ZrPtSi2 (Pmn21)

The starting structure is that of PtSi (Pnma), with half of the Pt replaced by Zr in one ordered arrangement.

PBE: plane-wave DFT (Quantum ESPRESSO), gave the structure
MACE-MPA-0: machine-learned potential, relaxed for itself

Computing times, on virtual CPUs of a shared server
Method | k-points | One run
PBE (Quantum ESPRESSO) | 9×7×7 | 1.7 min on 6 CPUs
r2SCAN (VASP) | 9×7×7 | not given
MACE-MPA-0 | n/a | under 1 s on 1 CPU
One run is the wall time to compute the 8-atom cell from scratch, at fixed geometry with those k-points, plus any analysis of its bands, orbitals and charges, which differs between methods.

The density of states is a broadened average over interpolated bands, and can be 20% or more from the value at the Fermi level itself.

The crystal is orthorhombic (Pmn21). Its primitive cell in POSCAR format:
ZrPtSi2
1.0
4.0969 0 0
0 5.8208 0
0 0 5.3473
Si Zr Pt
4 2 2
Direct
0.5 0.2353 0.86
0 0.3489 0.1369
0.5 0.6511 0.6369
0 0.7647 0.36
0.5 0.0906 0.3635
0 0.9094 0.8635
0 0.397 0.6397
0.5 0.603 0.1397

Property | PBE | MACE-MPA-0
Formation energy (eV/atom) | −0.710 | −0.689
Volume per atom (Å³) | 15.94 | 15.72
Bulk modulus (GPa) | n/a | 150
Density of states within 0.4 eV of E_F (states/eV per atom) | 0.35 | n/a

It has no band gap in PBE.

At 0 K, MACE-MPA-0 finds no imaginary vibration in a supercell of 64 atoms.